Relaxed structures: Mo4SSe7

One point defect at a time was put into Mo4SSe7: Se vacancy (site 2 of 7); Se-on-Mo antisite (site 1 of 4); Mo interstitial. The perfect cell has 24 atoms. Its lattice was held, and the atoms relaxed.

Mo4SSe7 (Pm), relaxed in PBE+D3(BJ) (GPAW):
{"group": "Pm", "cell": {"a": 5.643, "b": 3.259, "c": 12.648, "beta": 90.01}, "sites": [["Mo", "1a", 0.1632, 0, 0.7468], ["Mo", "1a", 0.8332, 0, 0.2507], ["Mo", "1b", 0.3337, 0.5, 0.251], ["Mo", "1b", 0.6699, 0.5, 0.7467], ["S", "1a", 0.8331, 0, 0.6267], ["Se", "1a", 0.166, 0, 0.3836], ["Se", "1a", 0.167, 0, 0.1181], ["Se", "1a", 0.8327, 0, 0.8814], ["Se", "1b", 0.3333, 0.5, 0.6142], ["Se", "1b", 0.3338, 0.5, 0.8788], ["Se", "1b", 0.6664, 0.5, 0.118], ["Se", "1b", 0.6677, 0.5, 0.3839]]}

A neutral Se vacancy (site 2 of 7) in Mo4SSe7 (Pm), 24-atom cell, relaxed in PBE+D3(BJ) (GPAW):
23
Lattice="-5.6427 3.259 -0.0006 5.6427 3.259 0.0006 -0.0013 -3.259 -12.6475" pbc="T T T"
Se -0.966 1.63 -11.162
Se -0.997 -1.63 -11.123
Se -3.769 -0.03 -11.122
Se 1.874 0.03 -11.122
Mo 0.919 -1.63 -9.461
Mo -1.879 0.048 -9.465
Mo 3.764 -0.048 -9.465
Mo 0.859 1.63 -9.464
Se 1.849 -0.005 -7.785
Se 4.688 1.63 -7.792
Se 1.849 3.264 -7.785
Se -1.857 0.007 -4.895
Se -1.857 3.252 -4.895
S -4.682 1.63 -4.735
S 0.961 1.63 -4.73
Mo -0.9 1.63 -3.21
Mo -3.759 3.258 -3.218
Mo 1.884 3.26 -3.217
Mo -0.903 4.889 -3.218
Se 0.967 1.63 -1.509
Se -1.864 3.26 -1.544
Se 3.779 3.258 -1.543
Se 0.962 4.889 -1.514

A neutral Se-on-Mo antisite (site 1 of 4) in Mo4SSe7 (Pm), 24-atom cell, spin-polarized, relaxed in PBE+D3(BJ) (GPAW):
24
Lattice="-5.6427 3.259 -0.0006 5.6427 3.259 0.0006 -0.0013 -3.259 -12.6475" pbc="T T T"
Se -0.967 -1.64 -11.135
Se -3.786 -0.012 -11.138
Se 1.861 -0.012 -11.14
Se -0.966 1.623 -11.139
Mo 0.918 -1.642 -9.461
Mo -1.906 -0.009 -9.457
Mo 3.737 -0.009 -9.454
Mo 0.918 1.619 -9.459
Se 1.85 -0.012 -7.777
Se -0.96 1.619 -7.78
Se 4.684 1.625 -7.777
Se 1.856 3.247 -7.771
Se -2.028 3.349 -4.979
Se -1.915 -0.027 -4.845
S 1.01 1.535 -4.768
S -4.721 1.58 -4.691
Se -0.648 2.212 -3.214
Mo -3.824 3.2 -3.191
Mo 1.885 3.173 -3.191
Mo -0.99 4.87 -3.184
Se 3.742 3.228 -1.532
Se 0.919 4.828 -1.496
Se 0.995 1.551 -1.419
Se -2.021 3.326 -1.415

A neutral Mo interstitial in Mo4SSe7 (Pm), 24-atom cell, relaxed in PBE+D3(BJ) (GPAW):
25
Lattice="-5.6427 3.259 -0.0006 5.6427 3.259 0.0006 -0.0013 -3.259 -12.6475" pbc="T T T"
Se -0.537 -0.847 -11.164
Se -3.362 0.769 -11.075
Se 2.281 0.795 -11.075
Se -0.534 2.412 -11.073
Mo 1.272 -0.847 -9.433
Mo -1.442 0.715 -9.422
Mo 4.201 0.849 -9.421
Mo 1.335 2.412 -9.389
Se -0.526 -0.847 -7.682
Se 2.305 0.725 -7.737
Se -3.338 0.839 -7.737
Se -0.616 2.412 -7.727
Mo 1.314 2.412 -6.166
Se 3.439 2.412 -4.856
Se -2.323 2.412 -4.841
S 0.484 0.779 -4.658
S 0.484 4.045 -4.658
Mo -4.174 2.412 -3.151
Mo 1.434 2.412 -3.16
Mo -1.384 0.829 -3.128
Mo -1.384 3.994 -3.128
Se 0.512 0.791 -1.453
Se 3.311 2.412 -1.48
Se 0.512 4.032 -1.453
Se -2.337 2.412 -1.425
